Relaxed structures: Co2Ge3

Films of Co2Ge3 with (010) faces were cut to different thicknesses. Each has the bulk's composition, and bare surfaces. The in-plane lattice was held at the bulk's, and all atoms relaxed.

Co2Ge3 (C2/c), relaxed in r2SCAN+rVV10:
{"group": "C2/c", "cell": {"a": 10.622, "b": 4.996, "c": 6.572, "beta": 123.81}, "sites": [["Co", "8f", 0.0664, 0.239, 0.4957], ["Ge", "4e", 0, 0.3796, 0.75], ["Ge", "8f", 0.1859, 0.1023, 0.2817]]}

The (010) surface of Co2Ge3 (C2/c), 4.9 Å film, relaxed in r2SCAN:
20
Lattice="8.8696 0.0373 0 -0.5143 6.562 0 0 0 16.9148" pbc="T T F"
Ge 6.884 3.957 6.838
Ge 1.214 5.923 6.838
Ge 4.306 1.659 7.289
Co 0.203 3.83 7.301
Co 7.895 6.05 7.301
Ge 2.455 3.721 7.515
Co 4.758 3.877 7.464
Co 3.34 6.003 7.464
Ge 5.643 6.159 7.515
Ge -0.129 1.641 7.588
Ge -0.386 4.922 9.327
Ge 2.713 0.44 9.4
Ge 5.9 2.878 9.4
Co 5.015 0.596 9.45
Co 3.597 2.722 9.45
Co 0.46 0.549 9.614
Co 8.152 2.769 9.614
Ge 4.049 4.94 9.626
Ge 7.141 0.676 10.076
Ge 1.471 2.642 10.076

The (010) surface of Co2Ge3 (C2/c), 4.9 Å film, relaxed in PBEsol:
20
Lattice="8.8699 0 0 -0.542 6.5797 0 0 0 16.9148" pbc="T T F"
Ge 6.878 3.907 6.9
Ge 1.179 5.963 6.9
Ge 4.299 1.645 7.298
Co 0.2 3.849 7.32
Co 7.857 6.021 7.32
Ge 2.444 3.716 7.488
Co 4.735 3.882 7.476
Co 3.322 5.987 7.476
Ge 5.613 6.154 7.488
Ge -0.135 1.645 7.574
Ge -0.406 4.935 9.341
Ge 2.715 0.426 9.426
Co 5.006 0.592 9.438
Co 3.592 2.697 9.438
Ge 5.884 2.864 9.426
Co 0.471 0.559 9.595
Co 8.128 2.731 9.595
Ge 4.028 4.935 9.616
Ge 7.149 0.617 10.015
Ge 1.45 2.673 10.015

The (010) surface of Co2Ge3 (C2/c), 4.9 Å film, relaxed in r2SCAN+rVV10:
20
Lattice="8.851 0.0333 0 -0.5161 6.5516 0 0 0 16.9148" pbc="T T F"
Ge 6.867 3.945 6.84
Ge 1.21 5.916 6.84
Ge 4.296 1.655 7.286
Co 0.201 3.826 7.304
Co 7.876 6.035 7.304
Ge 2.447 3.71 7.518
Co 4.746 3.871 7.468
Co 3.331 5.989 7.468
Ge 5.63 6.151 7.518
Ge -0.129 1.638 7.586
Ge -0.387 4.914 9.329
Ge 2.705 0.434 9.397
Co 5.004 0.595 9.447
Co 3.589 2.714 9.447
Ge 5.888 2.875 9.397
Co 0.459 0.55 9.61
Co 8.134 2.759 9.61
Ge 4.038 4.93 9.629
Ge 7.125 0.669 10.074
Ge 1.468 2.64 10.074

The (010) surface of Co2Ge3 (C2/c), 7.4 Å film, relaxed in r2SCAN:
30
Lattice="8.8696 0.0373 0 -0.5143 6.562 0 0 0 19.3797" pbc="T T F"
Ge 6.968 3.937 7.065
Ge 1.13 5.943 7.065
Ge 4.306 1.659 7.331
Ge 2.483 3.728 7.426
Ge 5.615 6.152 7.426
Co 4.766 3.891 7.55
Co 3.332 5.989 7.55
Co 0.244 3.824 7.747
Co 7.855 6.056 7.747
Ge -0.129 1.641 7.781
Ge 2.77 0.391 9.46
Co 5.045 0.664 9.482
Co 3.567 2.654 9.482
Ge 5.842 2.928 9.46
Ge -0.386 4.922 9.729
Ge 4.049 4.94 9.65
Ge 7.205 0.409 9.919
Co 0.61 0.645 9.898
Co 8.002 2.673 9.898
Ge 1.407 2.909 9.919
Ge 4.306 1.659 11.598
Co 4.678 3.843 11.632
Co 3.42 6.038 11.632
Co 0.331 3.873 11.83
Co 7.767 6.008 11.83
Ge -0.129 1.641 12.049
Ge 6.918 3.747 11.954
Ge 1.18 6.133 11.954
Ge 2.534 3.918 12.315
Ge 5.565 5.962 12.315

The (010) surface of Co2Ge3 (C2/c), 7.4 Å film, relaxed in PBEsol:
30
Lattice="8.8699 0 0 -0.542 6.5797 0 0 0 19.3797" pbc="T T F"
Ge 6.949 3.911 7.091
Ge 1.108 5.958 7.091
Ge 4.299 1.645 7.333
Ge 2.464 3.717 7.435
Ge 5.593 6.152 7.435
Co 4.744 3.892 7.564
Co 3.313 5.977 7.564
Ge -0.135 1.645 7.783
Co 0.226 3.841 7.76
Co 7.831 6.029 7.76
Ge 2.765 0.375 9.46
Co 5.041 0.656 9.483
Co 3.558 2.634 9.483
Ge 5.834 2.915 9.46
Ge 4.028 4.935 9.644
Ge -0.406 4.935 9.736
Ge 7.2 0.375 9.919
Co 0.606 0.656 9.897
Co 7.993 2.634 9.897
Ge 1.399 2.915 9.919
Ge 4.299 1.645 11.596
Co 4.661 3.841 11.62
Co 3.396 6.029 11.62
Co 0.309 3.892 11.816
Co 7.748 5.977 11.816
Ge 6.899 3.717 11.944
Ge 1.158 6.152 11.944
Ge -0.135 1.645 12.047
Ge 2.514 3.912 12.288
Ge 5.543 5.958 12.288

The (010) surface of Co2Ge3 (C2/c), 7.4 Å film, relaxed in r2SCAN+rVV10:
30
Lattice="8.851 0.0333 0 -0.5161 6.5516 0 0 0 19.3797" pbc="T T F"
Ge 6.954 3.925 7.073
Ge 1.123 5.936 7.073
Ge 4.296 1.655 7.333
Ge 2.475 3.718 7.429
Ge 5.602 6.143 7.429
Co 4.755 3.884 7.553
Co 3.322 5.977 7.553
Ge -0.129 1.638 7.788
Co 0.242 3.819 7.762
Co 7.835 6.042 7.762
Ge 2.764 0.384 9.462
Co 5.036 0.664 9.479
Co 3.557 2.645 9.479
Ge 5.828 2.925 9.462
Ge 4.038 4.93 9.644
Ge -0.387 4.914 9.736
Ge 7.19 0.401 9.918
Co 0.61 0.647 9.901
Co 7.983 2.662 9.901
Ge 1.403 2.909 9.918
Ge 4.296 1.655 11.592
Co 4.668 3.835 11.618
Co 3.409 6.026 11.618
Co 0.329 3.867 11.827
Co 7.748 5.993 11.827
Ge -0.129 1.638 12.047
Ge 6.901 3.735 11.951
Ge 1.176 6.126 11.951
Ge 2.528 3.908 12.307
Ge 5.549 5.953 12.307

The (010) surface of Co2Ge3 (C2/c), 9.9 Å film, relaxed in r2SCAN:
40
Lattice="8.8696 0.0373 0 -0.5143 6.562 0 0 0 21.8446" pbc="T T F"
Ge 4.306 1.659 6.914
Ge 7.006 4.007 6.907
Ge 1.092 5.873 6.907
Co 4.788 3.771 7.365
Co 3.31 6.11 7.365
Ge 2.528 3.827 7.648
Ge 5.57 6.053 7.648
Ge -0.129 1.641 7.825
Co 0.245 3.822 7.785
Co 7.853 6.059 7.785
Ge 2.714 0.595 9.123
Ge 5.899 2.724 9.123
Co 4.922 0.496 9.607
Co 3.691 2.823 9.607
Ge -0.386 4.922 9.739
Ge 7.141 0.401 10.037
Co 0.621 0.637 9.975
Co 7.991 2.681 9.975
Ge 1.472 2.917 10.037
Ge 4.049 4.94 10.262
Ge 4.306 1.659 11.583
Ge 6.884 3.682 11.808
Ge 1.214 6.198 11.808
Co 0.364 3.918 11.869
Co 7.734 5.962 11.869
Ge -0.129 1.641 12.105
Co 4.664 3.777 12.237
Co 3.434 6.104 12.237
Ge 2.457 3.876 12.721
Ge 5.642 6.005 12.721
Ge -0.386 4.922 14.02
Co 0.503 0.541 14.059
Co 8.11 2.778 14.059
Ge 2.786 0.546 14.196
Ge 5.827 2.772 14.196
Co 5.045 0.49 14.479
Co 3.568 2.829 14.479
Ge 7.263 0.726 14.937
Ge 1.349 2.592 14.937
Ge 4.049 4.94 14.93

The (010) surface of Co2Ge3 (C2/c), 9.9 Å film, relaxed in PBEsol:
40
Lattice="8.8699 0 0 -0.542 6.5797 0 0 0 21.8446" pbc="T T F"
Ge 6.972 3.961 7
Ge 1.085 5.908 7
Ge 4.299 1.645 7.207
Co 4.761 3.831 7.53
Co 3.296 6.039 7.53
Ge 2.491 3.786 7.641
Ge 5.566 6.083 7.641
Ge -0.135 1.645 7.839
Co 0.224 3.833 7.799
Co 7.833 6.037 7.799
Ge 2.705 0.546 9.246
Ge 5.894 2.743 9.246
Co 4.937 0.538 9.659
Co 3.662 2.752 9.659
Ge -0.406 4.935 9.743
Ge 7.15 0.364 10.032
Co 0.6 0.649 9.989
Co 7.999 2.641 9.989
Ge 1.449 2.926 10.032
Ge 4.028 4.935 10.147
Ge 4.299 1.645 11.698
Ge 6.879 3.653 11.813
Ge 1.178 6.216 11.813
Co 0.329 3.939 11.856
Co 7.728 5.931 11.856
Ge -0.135 1.645 12.101
Co 4.666 3.828 12.185
Co 3.391 6.042 12.185
Ge 2.434 3.836 12.598
Ge 5.623 6.033 12.598
Co 0.495 0.543 14.045
Co 8.104 2.747 14.045
Ge -0.406 4.935 14.005
Ge 2.762 0.496 14.203
Ge 5.837 2.794 14.203
Co 5.032 0.541 14.315
Co 3.567 2.749 14.315
Ge 4.028 4.935 14.638
Ge 7.243 0.671 14.845
Ge 1.356 2.618 14.845

The (010) surface of Co2Ge3 (C2/c), 9.9 Å film, relaxed in r2SCAN+rVV10:
40
Lattice="8.851 0.0333 0 -0.5161 6.5516 0 0 0 21.8446" pbc="T T F"
Ge 6.989 3.993 6.92
Ge 1.088 5.868 6.92
Ge 4.296 1.655 6.972
Co 4.776 3.774 7.392
Co 3.301 6.087 7.392
Ge 2.517 3.813 7.655
Ge 5.559 6.048 7.655
Ge -0.129 1.638 7.829
Co 0.242 3.815 7.796
Co 7.835 6.045 7.796
Ge 2.706 0.585 9.143
Ge 5.887 2.724 9.143
Co 4.914 0.502 9.616
Co 3.679 2.807 9.616
Ge -0.387 4.914 9.744
Ge 7.128 0.393 10.039
Co 0.618 0.639 9.979
Co 7.975 2.67 9.979
Ge 1.465 2.916 10.039
Ge 4.038 4.93 10.247
Ge 4.296 1.655 11.597
Ge 6.87 3.669 11.806
Ge 1.207 6.192 11.806
Co 0.36 3.915 11.866
Co 7.717 5.946 11.866
Ge -0.129 1.638 12.1
Co 4.656 3.778 12.229
Co 3.421 6.083 12.229
Ge 2.448 3.861 12.701
Ge 5.629 6 12.701
Co 0.5 0.54 14.048
Co 8.093 2.77 14.048
Ge -0.387 4.914 14.015
Ge 2.775 0.537 14.19
Ge 5.817 2.772 14.19
Co 5.034 0.498 14.452
Co 3.559 2.811 14.452
Ge 7.247 0.717 14.924
Ge 1.346 2.592 14.924
Ge 4.038 4.93 14.873
